Relaxed structures: ZnS

A uniaxial stress strained ZnS along [0001]. Positive strain is tensile. The atoms and the rest of the lattice relaxed, so that the only stress is the imposed one.

ZnS (P63mc), +1.5% uniaxial strain along [0001], relaxed in PBE (our DFT code):
{"group": "P6_3mc", "cell": {"a": 3.835, "c": 25.539}, "sites": [["S", "2a", 0, 0, 0.0934], ["S", "2b", "1/3", "2/3", 0.2183], ["S", "2b", "1/3", "2/3", 0.4684], ["S", "2b", "1/3", "2/3", 0.8435], ["Zn", "2a", 0, 0, 0.0004], ["Zn", "2b", "1/3", "2/3", 0.1253], ["Zn", "2b", "1/3", "2/3", 0.3755], ["Zn", "2b", "1/3", "2/3", 0.7504]]}

ZnS (P63mc), +1.5% uniaxial strain along [0001], relaxed in r2SCAN (our DFT code):
{"group": "P6_3mc", "cell": {"a": 3.796, "c": 25.287}, "sites": [["S", "2a", 0, 0, 0.0933], ["S", "2b", "1/3", "2/3", 0.2182], ["S", "2b", "1/3", "2/3", 0.4684], ["S", "2b", "1/3", "2/3", 0.8435], ["Zn", "2a", 0, 0, 0.0004], ["Zn", "2b", "1/3", "2/3", 0.1254], ["Zn", "2b", "1/3", "2/3", 0.3755], ["Zn", "2b", "1/3", "2/3", 0.7504]]}

ZnS (P63mc), +1.5% uniaxial strain along [0001], relaxed in LDA (SIESTA):
{"group": "P6_3mc", "cell": {"a": 3.755, "c": 25.02}, "sites": [["S", "2a", 0, 0, 0.0933], ["S", "2b", "1/3", "2/3", 0.2182], ["S", "2b", "1/3", "2/3", 0.4684], ["S", "2b", "1/3", "2/3", 0.8434], ["Zn", "2a", 0, 0, 0.0005], ["Zn", "2b", "1/3", "2/3", 0.1254], ["Zn", "2b", "1/3", "2/3", 0.3756], ["Zn", "2b", "1/3", "2/3", 0.7505]]}

ZnS (P63mc), +3% uniaxial strain along [0001], relaxed in PBE (our DFT code):
{"group": "P6_3mc", "cell": {"a": 3.823, "c": 25.917}, "sites": [["S", "2a", 0, 0, 0.0931], ["S", "2b", "1/3", "2/3", 0.218], ["S", "2b", "1/3", "2/3", 0.4681], ["S", "2b", "1/3", "2/3", 0.8432], ["Zn", "2a", 0, 0, 0.0007], ["Zn", "2b", "1/3", "2/3", 0.1256], ["Zn", "2b", "1/3", "2/3", 0.3758], ["Zn", "2b", "1/3", "2/3", 0.7507]]}

ZnS (P63mc), +3% uniaxial strain along [0001], relaxed in r2SCAN (our DFT code):
{"group": "P6_3mc", "cell": {"a": 3.784, "c": 25.661}, "sites": [["S", "2a", 0, 0, 0.093], ["S", "2b", "1/3", "2/3", 0.2179], ["S", "2b", "1/3", "2/3", 0.4681], ["S", "2b", "1/3", "2/3", 0.8431], ["Zn", "2a", 0, 0, 0.0008], ["Zn", "2b", "1/3", "2/3", 0.1257], ["Zn", "2b", "1/3", "2/3", 0.3759], ["Zn", "2b", "1/3", "2/3", 0.7508]]}

ZnS (P63mc), +3% uniaxial strain along [0001], relaxed in LDA (SIESTA):
{"group": "P6_3mc", "cell": {"a": 3.741, "c": 25.39}, "sites": [["S", "2a", 0, 0, 0.0929], ["S", "2b", "1/3", "2/3", 0.2178], ["S", "2b", "1/3", "2/3", 0.468], ["S", "2b", "1/3", "2/3", 0.843], ["Zn", "2a", 0, 0, 0.0009], ["Zn", "2b", "1/3", "2/3", 0.1258], ["Zn", "2b", "1/3", "2/3", 0.376], ["Zn", "2b", "1/3", "2/3", 0.7509]]}

ZnS (P63mc), +4.5% uniaxial strain along [0001], relaxed in PBE (our DFT code):
{"group": "P6_3mc", "cell": {"a": 3.813, "c": 26.294}, "sites": [["S", "2a", 0, 0, 0.0928], ["S", "2b", "1/3", "2/3", 0.2178], ["S", "2b", "1/3", "2/3", 0.4679], ["S", "2b", "1/3", "2/3", 0.843], ["Zn", "2a", 0, 0, 0.0009], ["Zn", "2b", "1/3", "2/3", 0.1259], ["Zn", "2b", "1/3", "2/3", 0.376], ["Zn", "2b", "1/3", "2/3", 0.7509]]}

ZnS (P63mc), +4.5% uniaxial strain along [0001], relaxed in r2SCAN (our DFT code):
{"group": "P6_3mc", "cell": {"a": 3.772, "c": 26.035}, "sites": [["S", "2a", 0, 0, 0.0927], ["S", "2b", "1/3", "2/3", 0.2177], ["S", "2b", "1/3", "2/3", 0.4678], ["S", "2b", "1/3", "2/3", 0.8428], ["Zn", "2a", 0, 0, 0.001], ["Zn", "2b", "1/3", "2/3", 0.126], ["Zn", "2b", "1/3", "2/3", 0.3761], ["Zn", "2b", "1/3", "2/3", 0.751]]}

ZnS (P63mc), +4.5% uniaxial strain along [0001], relaxed in LDA (SIESTA):
{"group": "P6_3mc", "cell": {"a": 3.729, "c": 25.759}, "sites": [["S", "2a", 0, 0, 0.0926], ["S", "2b", "1/3", "2/3", 0.2175], ["S", "2b", "1/3", "2/3", 0.4676], ["S", "2b", "1/3", "2/3", 0.8427], ["Zn", "2a", 0, 0, 0.0012], ["Zn", "2b", "1/3", "2/3", 0.1262], ["Zn", "2b", "1/3", "2/3", 0.3763], ["Zn", "2b", "1/3", "2/3", 0.7512]]}

ZnS (P63mc), +4.5% uniaxial strain along [0001], other dimensions held, relaxed in PBE (our DFT code):
{"group": "P6_3mc", "cell": {"a": 3.848, "c": 26.294}, "sites": [["S", "2a", 0, 0, 0.0931], ["S", "2b", "1/3", "2/3", 0.218], ["S", "2b", "1/3", "2/3", 0.4681], ["S", "2b", "1/3", "2/3", 0.8432], ["Zn", "2a", 0, 0, 0.0007], ["Zn", "2b", "1/3", "2/3", 0.1257], ["Zn", "2b", "1/3", "2/3", 0.3758], ["Zn", "2b", "1/3", "2/3", 0.7507]]}

ZnS (P63mc), +4.5% uniaxial strain along [0001], other dimensions held, relaxed in r2SCAN (our DFT code):
{"group": "P6_3mc", "cell": {"a": 3.81, "c": 26.035}, "sites": [["S", "2a", 0, 0, 0.093], ["S", "2b", "1/3", "2/3", 0.2179], ["S", "2b", "1/3", "2/3", 0.468], ["S", "2b", "1/3", "2/3", 0.8431], ["Zn", "2a", 0, 0, 0.0008], ["Zn", "2b", "1/3", "2/3", 0.1257], ["Zn", "2b", "1/3", "2/3", 0.3759], ["Zn", "2b", "1/3", "2/3", 0.7508]]}

ZnS (P63mc), +4.5% uniaxial strain along [0001], other dimensions held, relaxed in LDA (SIESTA):
{"group": "P6_3mc", "cell": {"a": 3.769, "c": 25.759}, "sites": [["S", "2a", 0, 0, 0.0928], ["S", "2b", "1/3", "2/3", 0.2178], ["S", "2b", "1/3", "2/3", 0.4679], ["S", "2b", "1/3", "2/3", 0.843], ["Zn", "2a", 0, 0, 0.0009], ["Zn", "2b", "1/3", "2/3", 0.1259], ["Zn", "2b", "1/3", "2/3", 0.376], ["Zn", "2b", "1/3", "2/3", 0.7509]]}
